Relaxed structures: Ga3Ge2

Films of Ga3Ge2 with (10-11) faces were cut to different thicknesses. Each has the bulk's composition, and bare surfaces. The in-plane lattice was held at the bulk's, and all atoms relaxed.

Ga3Ge2 (R-3m), relaxed in PBE:
{"group": "R-3m", "cell": {"a": 3.011, "c": 36.692}, "sites": [["Ga", "3b", 0, 0, 0.5], ["Ga", "6c", 0, 0, 0.2999], ["Ge", "6c", 0, 0, 0.1007]]}

The (10-11) surface of Ga3Ge2 (R-3m), 5.3 Å film, relaxed in PBE:
10
Lattice="12.3452 -0.0374 0 -0.3584 2.9906 0 0 0 17.7239" pbc="T T F"
Ga 0.898 0.108 7.608
Ga 10.922 1.309 7.602
Ga 5.731 2.204 7.596
Ge 3.523 0.422 7.733
Ge 8.298 0.994 7.714
Ge 3.34 1.917 10.01
Ge 8.115 2.489 9.991
Ga 5.906 0.708 10.128
Ga 0.716 1.603 10.122
Ga 10.739 2.804 10.116

The (10-11) surface of Ga3Ge2 (R-3m), 7.9 Å film, relaxed in PBE:
15
Lattice="12.3452 -0.0374 0 -0.3584 2.9906 0 0 0 20.3507" pbc="T T F"
Ge 3.493 0.419 6.806
Ga 0.931 0.112 7.604
Ga 5.709 2.201 7.553
Ga 10.704 1.283 7.857
Ge 8.066 0.967 8.624
Ge 3.277 1.909 9.181
Ga 0.731 1.604 10.073
Ga 5.821 0.698 10.175
Ga 10.552 2.781 10.277
Ge 8.007 2.476 11.169
Ge 3.576 0.428 11.727
Ga 0.938 0.112 12.493
Ga 10.711 1.284 12.747
Ga 5.575 2.185 12.797
Ge 8.149 0.977 13.545

The (10-11) surface of Ga3Ge2 (R-3m), 10.5 Å film, relaxed in PBE:
20
Lattice="12.3452 -0.0374 0 -0.3584 2.9906 0 0 0 22.9774" pbc="T T F"
Ge 3.432 0.411 7.14
Ge 8.322 0.997 7.314
Ga 5.694 2.199 7.597
Ga 0.914 0.109 7.736
Ga 10.855 1.301 7.985
Ge 3.301 1.912 9.467
Ge 7.914 2.465 9.627
Ga 0.73 1.604 10.212
Ga 5.775 0.692 10.328
Ga 10.462 2.77 10.424
Ga 0.826 0.099 12.553
Ga 5.513 2.177 12.649
Ga 10.558 1.265 12.765
Ge 3.374 0.404 13.351
Ge 7.987 0.957 13.511
Ga 0.433 1.569 14.993
Ga 10.374 2.76 15.241
Ga 5.594 0.67 15.381
Ge 2.966 1.872 15.664
Ge 7.856 2.458 15.837
